Computed properties of CdSnAl4O8 (C2/m)

This crystal was modelled from MgSnAl4O8 (C2/m; itself made from MgAl2O4 by substitution) by replacing Mg by Cd.

How was it computed?
The geometry is from PBEsol (VASP, 520 eV cutoff) under symmetry constraints. Values from the machine-learned potential SevenNet-l3i5 follow a separate relaxation.

Computing times, on virtual CPUs of a shared server
Method | k-points | One run
PBEsol (VASP) | 6×6×7 | 4.6 min on 2 CPUs
SevenNet-l3i5 | n/a | 1 s on 1 CPU
One run is the wall time to compute the 14-atom cell from scratch, at fixed geometry with those k-points, plus any analysis of its bands, orbitals and charges, which differs between methods.

A machine-learned potential finds that this structure, once disturbed, distorts and gains at least 184 meV per atom. In PBEsol, the valence edge lies off the points of symmetry and was only roughly located, which at times puts the hole mass 10% or more off.

Where are the atoms?
The crystal is monoclinic (C2/m). Its primitive cell in extended XYZ format, in Å:
14
Lattice="5.2194 -3.1079 0.0722 5.2194 3.1079 0.0722 -3.3862 0 4.7437" pbc="T T T"
O 2.445 -1.736 3.51
O 2.445 1.736 3.51
O -0.011 0 3.494
O 1.58 0 1.216
O 5.473 0 3.672
O 4.607 -1.736 1.378
O 7.064 0 1.394
O 4.607 1.736 1.378
Cd 5.219 0 0.072
Al -1.806 0 4.095
Al 0.917 -1.554 2.408
Al 0.917 1.554 2.408
Al 8.858 0 0.793
Sn 3.526 0 2.444

What is known of its stability?
At 0 K, SevenNet-l3i5 finds it unstable, with imaginary vibration at the zone centre (down to 193i cm⁻¹).

What does the calculation predict?
Property | Method and value
Band gap (eV) | PBEsol gives 0.55
Formation energy (eV/atom) | PBEsol gives −2.225, SevenNet-l3i5 gives −2.114
Volume per atom (Å³) | PBEsol gives 11.10, SevenNet-l3i5 gives 11.49
Bulk modulus (GPa) | SevenNet-l3i5 gives 167
Harmonic-mean electron mass (m_e) | PBEsol gives 0.833
Harmonic-mean hole mass (m_e) | PBEsol gives 1.35

In PBEsol the gap is indirect; the valence edge is mainly O p and Sn s; the conduction edge is mainly Sn s, Al s and O s.